Cubic NaBaZrNbO6 from first principles

This crystal was derived from NaSrZrNbO6 (F-43m) by replacing Sr by Ba.

How was it computed?
Structure relaxed by LDA in the program Quantum ESPRESSO. Relaxed separately: the machine-learned potential SevenNet-0.

Computing times, on virtual CPUs of a shared server
Method | k-points | One run
LDA (Quantum ESPRESSO) | 6×6×6 | 2.8 min on 1 CPU
SevenNet-0 | n/a | under 1 s on 1 CPU
One run is the wall time to compute the 10-atom cell from scratch, at fixed geometry with those k-points, plus any analysis of its bands, orbitals and charges, which differs between methods.

Where are the atoms?
The crystal is cubic, F-43m (No. 216), with a = 8.093 Å. Its sites are O 24f (0, 0, 0.244); Na 4c (1/4, 1/4, 1/4); Ba 4d (1/4, 1/4, 3/4); Zr 4b (0, 0, 1/2); Nb 4a (0, 0, 0). Zr has 6 O at 2.07 Å; Nb has 6 O at 1.97 Å.

What does the calculation predict?
Method | Band gap (eV) | Formation energy (eV/atom) | Volume per atom (Å³)
LDA | 2.35 | −3.242 | 13.25
SevenNet-0 | n/a | −2.848 | 14.21

In LDA the gap is direct; the valence edge is mainly O p; the conduction edge is mainly Nb d and Zr d.

What is known of its stability?
At 0 K, SevenNet-0 finds it unstable, with imaginary vibration at the zone centre (down to 55i cm⁻¹).